Relaxed structures: HfZr2NbO8

In HfZr2NbO8, every Nb atom was replaced by Si or Sn. Each began in the structure of HfZr2NbO8, and the atoms and the lattice relaxed within its symmetry.

HfZr2SnO8 (Pmm2), unstable to distortion according to a learned potential, relaxed in PBEsol (VASP):
{"group": "Pmm2", "cell": {"a": 3.572, "b": 3.577, "c": 10.478}, "sites": [["Hf", "1a", 0, 0, 0.9979], ["O", "1b", 0, 0.5, 0.0928], ["O", "1b", 0, 0.5, 0.3468], ["O", "1b", 0, 0.5, 0.5994], ["O", "1b", 0, 0.5, 0.8488], ["O", "1c", 0.5, 0, 0.1511], ["O", "1c", 0.5, 0, 0.4054], ["O", "1c", 0.5, 0, 0.6534], ["O", "1c", 0.5, 0, 0.9028], ["Sn", "1d", 0.5, 0.5, 0.2488], ["Zr", "1a", 0, 0, 0.5022], ["Zr", "1d", 0.5, 0.5, 0.7508]]}
